Relaxed structures: Hf3Zr4N7

One point defect at a time was put into Hf3Zr4N7: H interstitial; C interstitial. The perfect cell has 42 atoms. Its lattice was held, and the atoms relaxed.

Hf3Zr4N7 (C2/m), relaxed in r2SCAN+D3(BJ)-ATM:
{"group": "C2/m", "cell": {"a": 5.574, "b": 3.218, "c": 18.499, "beta": 95.76}, "sites": [["Hf", "2a", 0, 0, 0], ["Hf", "4i", 0.143, 0, 0.4288], ["N", "2d", 0, 0.5, 0.5], ["N", "4i", 0.0716, 0, 0.2148], ["N", "4i", 0.1438, 0.5, 0.9314], ["N", "4i", 0.213, 0, 0.639], ["Zr", "4i", 0.0712, 0.5, 0.7137], ["Zr", "4i", 0.2145, 0.5, 0.1435]]}

A neutral H interstitial in Hf3Zr4N7 (C2/m), 42-atom cell, relaxed in r2SCAN:
43
Lattice="0 -5.5851 0 -4.8368 -2.7925 0 0 1.8617 -18.4432" pbc="T T T"
Hf -3.225 -3.725 -18.422
N -0.109 -1.925 -17.229
N -3.225 -1.735 -17.228
N -1.503 0.867 -17.229
H -3.225 -3.722 -16.461
Zr -3.225 -5.556 -15.793
Zr -4.813 -2.806 -15.792
Zr -1.636 -2.806 -15.792
N 0 -3.724 -14.503
N -1.612 -0.932 -14.503
N -3.225 -3.723 -14.314
Zr -1.596 -4.664 -13.149
Zr -0.016 -1.871 -13.149
Zr -3.225 -1.844 -13.149
N -3.225 -5.584 -11.766
N -4.836 -2.792 -11.765
N -1.613 -2.792 -11.765
Hf -4.836 -6.516 -10.508
Hf -3.225 -3.722 -10.539
Hf -1.613 -0.931 -10.508
N -4.833 -4.653 -9.213
N -1.616 -4.653 -9.213
N -3.225 -1.865 -9.213
Hf -3.225 -5.58 -7.902
Hf -4.831 -2.795 -7.906
Hf -1.618 -2.795 -7.906
N -0.002 -3.724 -6.658
N -1.61 -0.932 -6.658
N -3.225 -3.721 -6.647
Zr -1.612 -4.654 -5.285
Zr -3.225 -1.862 -5.285
Zr -0.001 -1.861 -5.285
N -3.225 -5.584 -3.978
N -4.836 -2.793 -3.975
N -1.613 -2.793 -3.975
Zr -4.831 -6.514 -2.663
Zr -3.225 -3.729 -2.662
Zr -1.618 -0.929 -2.663
N -4.821 -4.663 -1.28
N -1.628 -4.663 -1.28
N -3.225 -1.844 -1.281
Hf -1.612 -2.793 -0.031
Hf 0 0 -0.031

A neutral H interstitial in Hf3Zr4N7 (C2/m), 42-atom cell, relaxed in PBEsol:
43
Lattice="0 -5.5499 0 -4.8063 -2.7749 0 0 1.85 -18.3118" pbc="T T T"
Hf -3.204 -3.701 -18.298
N -1.502 -4.683 -17.09
N -0.1 -1.908 -17.09
N -3.204 -1.735 -17.089
H -3.204 -3.699 -16.346
Zr -3.204 -5.527 -15.685
Zr -4.787 -2.786 -15.684
Zr -1.621 -2.786 -15.684
N 0 -3.701 -14.396
N -1.602 -0.926 -14.396
N -3.204 -3.699 -14.234
Zr -1.591 -4.631 -13.054
Zr -0.011 -1.856 -13.054
Zr -3.204 -1.838 -13.053
N -3.204 -5.55 -11.696
N -1.602 -2.774 -11.695
N 0 0.001 -11.695
Hf -3.204 -3.698 -10.463
Hf -4.806 -6.475 -10.437
Hf -1.603 -0.925 -10.437
N -4.803 -4.624 -9.148
N -1.606 -4.624 -9.148
N -3.204 -1.852 -9.148
Hf -3.204 -5.546 -7.844
Hf -4.801 -2.777 -7.849
Hf -1.607 -2.777 -7.849
N -3.204 -3.697 -6.588
N -0.002 -3.701 -6.599
N -1.6 -0.926 -6.599
Zr -1.601 -4.625 -5.246
Zr -3.204 -1.85 -5.247
Zr -0.001 -1.85 -5.246
N -3.204 -5.549 -3.948
N -4.806 -2.776 -3.944
N -1.603 -2.776 -3.944
Zr -4.801 -6.473 -2.639
Zr -3.204 -3.705 -2.64
Zr -1.607 -0.923 -2.639
N -4.794 -4.632 -1.281
N -1.614 -4.632 -1.281
N -3.204 -1.836 -1.282
Hf -1.602 -2.775 -0.029
Hf 0 0 -0.029

A neutral C interstitial in Hf3Zr4N7 (C2/m), 42-atom cell, relaxed in r2SCAN:
43
Lattice="0 -5.5851 0 -4.8368 -2.7925 0 0 1.8617 -18.4432" pbc="T T T"
Hf -3.225 -3.725 -18.343
N -1.53 -4.702 -17.3
N -0.082 -1.91 -17.3
N -3.225 -1.768 -17.302
Zr -3.225 -5.747 -15.785
N -3.225 -3.724 -15.772
Zr -1.472 -2.713 -15.783
Zr -0.141 0.08 -15.783
N -4.836 -6.515 -14.375
C -3.225 -3.723 -14.363
N -1.613 -0.93 -14.375
Zr -1.607 -4.656 -13.045
Zr -3.225 -1.859 -13.047
Zr -0.005 -1.864 -13.045
N -3.225 -5.576 -11.691
N -4.829 -2.796 -11.692
N -1.62 -2.796 -11.692
Hf -3.225 -3.72 -10.458
Hf -0.001 -3.724 -10.45
Hf -1.611 -0.931 -10.45
N -4.835 -4.654 -9.153
N -1.614 -4.654 -9.153
N -3.225 -1.861 -9.153
Hf -3.225 -5.584 -7.861
Hf -4.835 -2.792 -7.859
Hf -1.614 -2.792 -7.859
N -3.225 -3.719 -6.614
N -0.002 -3.725 -6.615
N -1.61 -0.932 -6.615
Zr -4.831 -4.655 -5.257
Zr -1.618 -4.655 -5.257
Zr -3.225 -1.859 -5.255
N -3.225 -5.585 -3.97
N -1.612 -2.792 -3.961
N 0 0 -3.961
Zr -4.821 -6.506 -2.662
Zr -3.225 -3.743 -2.661
Zr -1.629 -0.921 -2.662
N -4.815 -4.669 -1.283
N -1.634 -4.669 -1.283
N -3.225 -1.833 -1.284
Hf -1.612 -2.793 -0.071
Hf 0 0 -0.071

A neutral C interstitial in Hf3Zr4N7 (C2/m), 42-atom cell, relaxed in PBEsol:
43
Lattice="0 -5.5499 0 -4.8063 -2.7749 0 0 1.85 -18.3118" pbc="T T T"
Hf -3.204 -3.702 -18.201
N -1.519 -4.674 -17.157
N -0.084 -1.899 -17.157
N -3.204 -1.754 -17.159
Zr -3.204 -5.714 -15.671
N -3.204 -3.7 -15.689
Zr -1.46 -2.694 -15.669
Zr -0.142 0.081 -15.669
N -4.806 -6.474 -14.281
C -3.204 -3.7 -14.288
N -1.603 -0.925 -14.281
Zr -1.597 -4.627 -12.96
Zr -0.005 -1.852 -12.96
Zr -3.204 -1.847 -12.961
N -3.204 -5.541 -11.623
N -4.798 -2.779 -11.625
N -1.61 -2.779 -11.625
Hf -3.204 -3.697 -10.384
Hf -0.001 -3.7 -10.381
Hf -1.601 -0.925 -10.381
N -4.805 -4.625 -9.091
N -1.603 -4.625 -9.091
N -3.204 -1.849 -9.09
Hf -3.204 -5.55 -7.805
Hf -4.805 -2.774 -7.802
Hf -1.603 -2.774 -7.802
N -3.204 -3.697 -6.555
N -0.001 -3.701 -6.556
N -1.601 -0.926 -6.556
Zr -4.801 -4.626 -5.217
Zr -1.607 -4.626 -5.217
Zr -3.204 -1.848 -5.215
N -3.204 -5.55 -3.935
N -1.602 -2.775 -3.928
N 0 0 -3.928
Zr -4.792 -6.466 -2.633
Zr -3.204 -3.717 -2.632
Zr -1.617 -0.916 -2.633
N -4.783 -4.64 -1.276
N -1.625 -4.64 -1.276
N -3.204 -1.82 -1.277
Hf -1.602 -2.775 -0.069
Hf 0 0 -0.069

A neutral C interstitial in Hf3Zr4N7 (C2/m), 42-atom cell, relaxed in r2SCAN+D3(BJ)-ATM:
43
Lattice="0 -5.5738 0 -4.827 -2.7869 0 0 1.8579 -18.4051" pbc="T T T"
Hf -3.218 -3.717 -18.298
N -1.526 -4.693 -17.263
N -0.083 -1.907 -17.263
N -3.218 -1.763 -17.264
Zr -3.218 -5.736 -15.752
Zr -1.468 -2.707 -15.751
Zr -0.141 0.08 -15.751
N -3.218 -3.716 -15.747
N -4.826 -6.502 -14.346
C -3.218 -3.715 -14.338
N -1.61 -0.928 -14.346
Zr -1.604 -4.646 -13.02
Zr -3.218 -1.856 -13.021
Zr -0.005 -1.859 -13.02
N -3.218 -5.565 -11.668
N -4.82 -2.791 -11.67
N -1.616 -2.791 -11.67
Hf -3.218 -3.713 -10.436
Hf -0.002 -3.716 -10.429
Hf -1.607 -0.929 -10.429
N -4.826 -4.645 -9.135
N -1.61 -4.645 -9.135
N -3.218 -1.857 -9.135
Hf -3.218 -5.573 -7.845
Hf -4.825 -2.787 -7.843
Hf -1.611 -2.787 -7.843
N -3.218 -3.712 -6.599
N -0.002 -3.717 -6.6
N -1.607 -0.93 -6.6
Zr -4.822 -4.646 -5.245
Zr -1.614 -4.646 -5.245
Zr -3.218 -1.855 -5.243
N -3.218 -5.574 -3.962
N -1.609 -2.787 -3.952
N 0 0 -3.952
Zr -4.811 -6.493 -2.655
Zr -3.218 -3.735 -2.654
Zr -1.625 -0.919 -2.655
N -4.804 -4.66 -1.28
N -1.632 -4.66 -1.28
N -3.218 -1.828 -1.28
Hf -1.609 -2.787 -0.071
Hf 0 0 -0.071
